Relaxed structures: Be2ZnTe3

In Be2ZnTe3, one Zn atom in 6 was replaced by Al, Cu or Ag. All runs used one cell of 36 atoms, in which the atoms and the lattice relaxed.

Al substituting for Zn in Be2ZnTe3 (Cc), 1 in 6, relaxed in r2SCAN:
36
Lattice="-1.2221 -6.2024 -6.6588 -1.2248 6.2052 -6.6609 9.4622 -0.0009 -6.6583" pbc="T T T"
Te 7.074 1.161 -17.368
Zn 5.852 -1.059 -16.675
Te 2.144 1.019 -14.176
Te 5.956 3.297 -14.161
Te 5.936 -1.219 -14.036
Al 4.705 1.061 -13.411
Be 4.671 -3.182 -13.298
Be 1.103 -1.054 -13.3
Te 1.014 -1.017 -10.851
Te 4.762 -3.238 -10.835
Te 8.152 -1.019 -10.846
Te 4.739 1.154 -10.752
Te 1.193 2.98 -10.841
Te 8.327 2.975 -10.83
Te 4.58 5.195 -10.849
Be 3.506 -5.172 -9.99
Be -0.038 -3.054 -9.969
Be 7.08 -3.055 -9.99
Zn 3.498 -1.086 -10.014
Be -0.058 1.034 -9.981
Be 7.086 1.027 -10.001
Be 3.504 3.164 -9.998
Te 0.032 -2.972 -7.507
Te -0.151 1.019 -7.52
Te 6.968 1.017 -7.54
Te 3.591 3.221 -7.524
Te 3.572 -1.147 -7.395
Te 0.009 5.049 -7.381
Zn -1.222 -5.136 -6.67
Zn 2.339 1.065 -6.667
Be 2.339 -3.124 -6.635
Be -1.196 -1.031 -6.638
Be 5.885 -0.997 -6.641
Be -1.185 3.058 -6.629
Te 2.404 1.158 -4.05
Zn 1.18 -1.061 -3.332

Al substituting for Zn in Be2ZnTe3 (Cc), 1 in 6, relaxed in PBEsol:
36
Lattice="-1.211 -6.1482 -6.6003 -1.2131 6.1508 -6.6023 9.3705 -0.0005 -6.599" pbc="T T T"
Te 7.007 1.157 -17.212
Zn 5.794 -1.048 -16.532
Te 2.115 1.009 -14.057
Te 5.901 3.276 -14.04
Te 5.881 -1.218 -13.913
Al 4.661 1.051 -13.289
Be 4.619 -3.156 -13.178
Be 1.097 -1.045 -13.183
Te 0.999 -1.007 -10.758
Te 8.069 -1.01 -10.753
Te 4.53 5.15 -10.755
Te 4.717 -3.213 -10.74
Te 1.183 2.949 -10.746
Te 8.248 2.945 -10.736
Te 4.694 1.148 -10.641
Be 3.476 -5.128 -9.902
Be -0.041 -3.024 -9.881
Be 7.009 -3.026 -9.9
Zn 3.463 -1.076 -9.928
Be -0.054 1.024 -9.894
Be 7.019 1.018 -9.912
Be 3.468 3.137 -9.908
Te -0.154 1.009 -7.458
Te 6.898 1.007 -7.474
Te 3.557 3.197 -7.459
Te 0.033 -2.942 -7.443
Te 3.537 -1.141 -7.327
Te 0.009 5.001 -7.313
Zn -1.21 -5.09 -6.613
Be 2.316 -3.098 -6.576
Be -1.182 -1.019 -6.579
Be 5.827 -0.987 -6.58
Zn 2.316 1.057 -6.61
Be -1.177 3.026 -6.57
Te 2.381 1.153 -4.011
Zn 1.169 -1.051 -3.306

Cu substituting for Zn in Be2ZnTe3 (Cc), 1 in 6, relaxed in r2SCAN:
36
Lattice="-1.2029 -6.1433 -6.6749 -1.204 6.1411 -6.6727 9.4505 -0.002 -6.6981" pbc="T T T"
Te 7.097 1.138 -17.435
Zn 5.87 -1.059 -16.67
Te 2.271 1.004 -14.21
Te 5.923 3.147 -14.201
Te 5.904 -1.103 -14.068
Zn 8.244 -5.094 -13.377
Be 4.711 -3.101 -13.357
Be 1.155 -1.005 -13.362
Be 8.226 -1.032 -13.371
Cu 4.693 1.046 -13.376
Be 8.229 3.026 -13.365
Te 4.772 -3.193 -10.883
Te 1.056 -1.008 -10.896
Te 8.146 -1.013 -10.902
Te 1.223 2.945 -10.886
Te 8.323 2.948 -10.893
Te 4.603 5.134 -10.893
Te 4.763 1.151 -10.822
Be 3.53 -5.122 -9.992
Be -0.023 -3.027 -10.004
Be 7.076 -3.033 -9.991
Zn 3.544 -1.024 -10.041
Be -0.028 1.02 -10.009
Be 7.059 1.021 -10.037
Be 3.54 3.098 -10.024
Te 6.97 1.005 -7.57
Te 3.601 3.192 -7.552
Te 0.045 -2.952 -7.541
Te -0.13 1.004 -7.546
Te 3.586 -1.147 -7.423
Te 0.027 4.997 -7.409
Be 2.363 -3.138 -6.686
Be 5.91 -1.043 -6.688
Zn 2.352 1.051 -6.686
Te 2.412 1.142 -4.072
Zn 1.173 -1.057 -3.344

Cu substituting for Zn in Be2ZnTe3 (Cc), 1 in 6, relaxed in PBEsol:
36
Lattice="-1.19 -6.0853 -6.6134 -1.1915 6.0839 -6.6118 9.3664 -0.002 -6.6395" pbc="T T T"
Te 7.038 1.132 -17.274
Zn 5.821 -1.05 -16.518
Te 2.259 0.995 -14.082
Te 5.87 3.116 -14.073
Te 5.85 -1.089 -13.934
Zn 8.171 -5.046 -13.258
Be 8.156 -1.021 -13.25
Cu 4.655 1.039 -13.257
Be 4.67 -3.074 -13.235
Be 1.151 -0.994 -13.241
Be 8.155 2.995 -13.244
Te 4.734 -3.167 -10.787
Te 1.046 -0.997 -10.8
Te 8.07 -1.003 -10.808
Te 1.218 2.913 -10.79
Te 8.252 2.916 -10.798
Te 4.56 5.087 -10.798
Te 4.724 1.146 -10.731
Zn 3.516 -1.012 -9.951
Be 3.503 -5.075 -9.9
Be -0.022 -2.995 -9.912
Be 7.012 -3.001 -9.9
Be -0.023 1.01 -9.917
Be 6.998 1.011 -9.946
Be 3.509 3.071 -9.933
Te 0.05 -2.919 -7.473
Te -0.132 0.994 -7.479
Te 6.903 0.995 -7.505
Te 3.573 3.167 -7.486
Te 3.557 -1.141 -7.352
Te 0.031 4.945 -7.338
Be 2.341 -3.112 -6.625
Be 5.862 -1.033 -6.628
Zn 2.332 1.041 -6.627
Te 2.394 1.136 -4.032
Zn 1.163 -1.048 -3.315

Ag substituting for Zn in Be2ZnTe3 (Cc), 1 in 6, relaxed in r2SCAN:
36
Lattice="-1.2123 -6.1697 -6.7053 -1.2156 6.1688 -6.7038 9.4803 -0.0034 -6.7196" pbc="T T T"
Te 7.109 1.146 -17.501
Zn 5.88 -1.071 -16.768
Te 2.134 1.008 -14.323
Te 5.995 3.272 -14.31
Te 5.981 -1.23 -14.177
Be 4.718 -3.139 -13.399
Be 1.129 -1.015 -13.41
Ag 4.696 1.045 -13.439
Te 8.175 -1.005 -10.965
Te 8.347 2.954 -10.953
Te 4.779 -3.205 -10.922
Te 1.048 -1.007 -10.938
Te 1.22 2.958 -10.927
Te 4.606 5.156 -10.934
Te 4.773 1.157 -10.724
Be 3.51 -5.144 -10.059
Be -0.033 -3.039 -10.056
Be 7.104 -3.027 -10.053
Zn 3.537 -1.045 -10.059
Be -0.038 1.027 -10.056
Be 7.095 1.027 -10.047
Be 3.538 3.125 -10.03
Te 0.045 -2.967 -7.578
Te -0.139 1.009 -7.594
Te 7.009 1.004 -7.573
Te 3.604 3.218 -7.558
Te 3.59 -1.16 -7.437
Te 0.021 5.02 -7.445
Zn -1.202 -5.113 -6.694
Be 2.351 -3.145 -6.704
Be -1.21 -1.042 -6.714
Be 5.925 -1.034 -6.703
Zn 2.349 1.055 -6.733
Be -1.213 3.045 -6.708
Te 2.398 1.146 -4.116
Zn 1.174 -1.062 -3.36

Ag substituting for Zn in Be2ZnTe3 (Cc), 1 in 6, relaxed in PBEsol:
36
Lattice="-1.1997 -6.1113 -6.6424 -1.2027 6.1106 -6.6412 9.3932 -0.003 -6.659" pbc="T T T"
Te 7.048 1.14 -17.335
Zn 5.829 -1.061 -16.613
Te 2.125 0.998 -14.189
Te 5.939 3.239 -14.177
Te 5.923 -1.214 -14.038
Be 4.673 -3.112 -13.274
Be 1.125 -1.005 -13.284
Ag 4.656 1.038 -13.316
Te 8.095 -0.995 -10.866
Te 8.274 2.921 -10.854
Te 4.739 -3.179 -10.824
Te 1.037 -0.997 -10.839
Te 1.213 2.925 -10.828
Te 4.561 5.108 -10.836
Te 4.733 1.152 -10.633
Be 3.483 -5.096 -9.966
Be -0.032 -3.008 -9.96
Be 7.036 -2.996 -9.96
Zn 3.507 -1.033 -9.968
Be -0.034 1.017 -9.962
Be 7.034 1.016 -9.953
Be 3.504 3.099 -9.939
Te 0.049 -2.935 -7.509
Te -0.141 0.999 -7.525
Te 6.939 0.994 -7.507
Te 3.575 3.193 -7.492
Te 3.56 -1.154 -7.365
Te 0.025 4.968 -7.371
Zn 2.328 1.046 -6.672
Zn -1.19 -5.064 -6.633
Be 2.329 -3.117 -6.641
Be -1.196 -1.029 -6.65
Be 5.872 -1.023 -6.641
Be -1.203 3.013 -6.643
Te 2.379 1.14 -4.074
Zn 1.163 -1.053 -3.33
